Computed properties of ZrNb4N5 (I4/mmm)

ZrNb4N5 was built from ZrTi4N5 (I4/mmm; itself made from TiN by substitution) by replacing Ti by Nb.

The geometry is from LDA (VASP, 520 eV cutoff) under symmetry constraints. Values from the machine-learned potential PET-OMat-S follow a separate relaxation.

Computing times, on virtual CPUs of a shared server
Method | k-points | One run
LDA (VASP) | 9×9×9 | 1.9 min on 4 CPUs
r2SCAN (VASP) | 9×9×9 | 5.7 min on 6 CPUs
PET-OMat-S | n/a | under 1 s on 1 CPU
One run is the wall time to compute the 10-atom cell from scratch, at fixed geometry with those k-points, plus any analysis of its bands, orbitals and charges, which differs between methods.

A machine-learned potential finds that this structure, once disturbed, distorts and gains at least 12 meV per atom. The density of states is a broadened average over interpolated bands, and can be 20% or more from the value at the Fermi level itself.

The crystal is tetragonal (I4/mmm). Its primitive cell in fractional coordinates:
a, b, c = 3.102, 3.102, 11.25 Å; α, β, γ = 97.92°, 82.08°, 90°
N 0.9012 0.0988 0.1976
N 0.2958 0.7042 0.4084
N 0.7042 0.2958 0.5916
N 0.0988 0.9012 0.8024
N 0.5 0.5 0
Nb 0.395 0.605 0.21
Nb 0.8045 0.1955 0.391
Nb 0.1955 0.8045 0.609
Nb 0.605 0.395 0.79
Zr 0 0 0

Property | LDA | PET-OMat-S
Formation energy (eV/atom) | −1.583 | −1.139
Volume per atom (Å³) | 10.62 | 11.31
Density of states at E_F (states/eV per atom) | 0.40 | n/a

It has no band gap in LDA, and the states at the Fermi level are mainly Nb d.

At 0 K, PET-OMat-S finds it unstable against strain.